MgTi3Ir4 (R-3m)

MgTi3Ir4 was modelled from MgTi3Co4 (R-3m) by replacing Co by Fe, then replacing Fe by Ir.

Our DFT code relaxed the cell in r2SCAN, with our DFT code's soft PAW datasets, plane waves to 500 eV, Gaussian smearing of 0.1 eV. A copy was also relaxed with the hybrid HSE06 (our DFT code), PBEsol (our DFT code) and the machine-learned potential SevenNet-0.

Computing times, on virtual CPUs of a shared AMD EPYC server
Method | k-points | One run
r2SCAN (our DFT code) | 10×10×10 | 1.9 min on 1 CPU
PBEsol (our DFT code) | 10×10×10 | 49 s on 1 CPU
rMS-RPBEl (VASP) | 10×10×10 | not given
r2SCAN (our DFT code, second run) | 10×10×10 | 95 s on 1 CPU
HSE06 (our DFT code) | 8×8×8 | 2.2 min on 8 CPUs
HSE06 (VASP) | 8×8×8 | not given
SevenNet-0 | n/a | under 1 s on 1 CPU
One run is the wall time to compute the 8-atom cell from scratch, at fixed geometry with those k-points, plus any analysis of its bands, orbitals and charges, which differs between methods. HSE06 (VASP) takes its exact exchange from every second k-point along each axis.

A machine-learned potential finds that this structure, once disturbed, distorts and gains at least 29 meV per atom. HSE06 tends to make a metal's bands too wide and its moments too large, so a GGA is often nearer to measurement. The density of states is a broadened average over interpolated bands, and can be 20% or more from the value at the Fermi level itself.

Formation energy (eV/atom): r2SCAN gives −0.850, HSE06 gives −0.917, PBEsol gives −0.746, SevenNet-0 gives −0.812
Volume per atom (Å³): r2SCAN gives 14.87, HSE06 gives 14.82, PBEsol gives 14.61, SevenNet-0 gives 15.36
Density of states at E_F (states/eV per atom): r2SCAN gives 1.17, HSE06 gives 0.82, PBEsol gives 1.17
Highest phonon at Γ (cm⁻¹): HSE06 gives 328, PBEsol gives 337, SevenNet-0 gives 254

It has no band gap in r2SCAN, and the states at the Fermi level are mainly Ti d and Ir d. It has none in HSE06 either.

At 0 K, r2SCAN finds it unstable against strain.

The crystal is trigonal (R-3m). Its primitive cell in fractional coordinates:
a, b, c = 4.384, 4.384, 7.583 Å; α, β, γ = 106.8°, 106.8°, 60°
Mg 0 0 0
Ti 0.5 0.5 0.5
Ti 0.2529 0.2529 0.7587
Ti 0.7471 0.7471 0.2413
Ir 0.1293 0.1293 0.3878
Ir 0.8707 0.8707 0.6122
Ir 0.3782 0.3782 0.1347
Ir 0.6218 0.6218 0.8653